Relaxed structures: LaAg3Si2

In LaAg3Si2, every Ag atom was replaced by Mg, Zn or In. Each began in the structure of LaAg3Si2, and the atoms and the lattice relaxed within its symmetry.

LaZn3Si2 (P6/mmm), held on the lattice of LaAg3Si2, relaxed in PBEsol (Quantum ESPRESSO):
{"group": "P6/mmm", "cell": {"a": 5.716, "c": 4.044}, "sites": [["La", "1a", 0, 0, 0], ["Si", "2c", "1/3", "2/3", 0], ["Zn", "3g", 0, 0.5, 0.5]]}
